Relaxed structures: LiC6

In strained LiC6, one Li atom in 6 was replaced by Ni, Cu or Zn. All runs used one cell of 42 atoms, in which the atoms and the lattice normal to the strained plane relaxed.

LiC6 (P6/mmm), under -3% of biaxial strain in the (0001) plane, relaxed in PBEsol (VASP) (doubtful):
{"group": "P6/mmm", "cell": {"a": 4.18, "c": 3.68}, "sites": [["C", "6k", 0, 0.3336, 0.5], ["Li", "1a", 0, 0, 0]]}

Ni substituting for Li in LiC6 (P6/mmm), under -3% of biaxial strain in the (0001) plane, 1 in 6, relaxed in PBEsol (VASP):
42
Lattice="6.2704 3.6202 0 6.2704 -3.6202 0 0 0 -7.6172" pbc="T T T"
C 1.38 -0.024 -5.871
C 5.55 -2.434 -5.678
C 6.947 -2.425 -5.743
C 3.47 -1.223 -5.699
C 4.864 -1.228 -5.662
C 7.652 -1.22 -5.7
C 2.78 -0.019 -5.711
C 5.561 -0.018 -5.658
C 6.954 -0.015 -5.657
C 9.743 -0.017 -5.675
C 7.646 1.193 -5.689
C 9.044 1.187 -5.744
C 6.947 2.388 -5.702
C 9.049 -1.224 -5.645
C 11.134 -0.021 -5.648
C 3.473 1.188 -5.621
C 4.867 1.189 -5.622
C 5.562 2.394 -5.632
Li 4.146 -0.065 -3.818
Li 8.4 0.097 -3.818
Li 6.214 3.536 -3.818
C 5.55 -2.434 -1.959
C 4.864 -1.228 -1.975
C 9.049 -1.224 -1.992
C 5.561 -0.018 -1.979
C 6.954 -0.015 -1.98
C 9.743 -0.017 -1.962
C 11.134 -0.021 -1.988
C 3.473 1.188 -2.016
C 4.867 1.189 -2.015
C 5.562 2.394 -2.005
C 6.947 -2.425 -1.894
C 3.47 -1.223 -1.938
C 7.652 -1.22 -1.937
C 2.78 -0.019 -1.926
C 7.646 1.193 -1.947
C 9.044 1.187 -1.893
C 6.947 2.388 -1.935
C 1.38 -0.024 -1.766
Ni 7.227 -2.814 -0.01
Li 8.319 -0.178 -0.01
Li 4.001 0.03 -0.01

Cu substituting for Li in LiC6 (P6/mmm), under -3% of biaxial strain in the (0001) plane, 1 in 6, relaxed in PBEsol (VASP) (doubtful):
{"group": "Amm2", "cell": {"a": 8.123, "b": 7.24, "c": 12.541}, "sites": [["C", "4c", 0.2402, 0, 0.8913], ["C", "4c", 0.2588, 0, 0.2239], ["C", "4c", 0.2634, 0, 0.7791], ["C", "4c", 0.2665, 0, 0.1129], ["C", "4c", 0.276, 0, 0.4465], ["C", "4c", 0.2768, 0, 0.5575], ["C", "8f", 0.2572, 0.1668, 0.2799], ["C", "8f", 0.2667, 0.1664, 0.724], ["C", "8f", 0.27, 0.1678, 0.9469], ["C", "8f", 0.27, 0.1669, 0.3914], ["C", "8f", 0.2741, 0.1668, 0.0574], ["C", "8f", 0.2745, 0.1668, 0.6129], ["Cu", "2a", 0, 0, 0.902], ["Li", "2a", 0, 0, 0.3123], ["Li", "2a", 0, 0, 0.6976], ["Li", "2b", 0.5, 0, 0.0089], ["Li", "2b", 0.5, 0, 0.3327], ["Li", "2b", 0.5, 0, 0.6728]]}
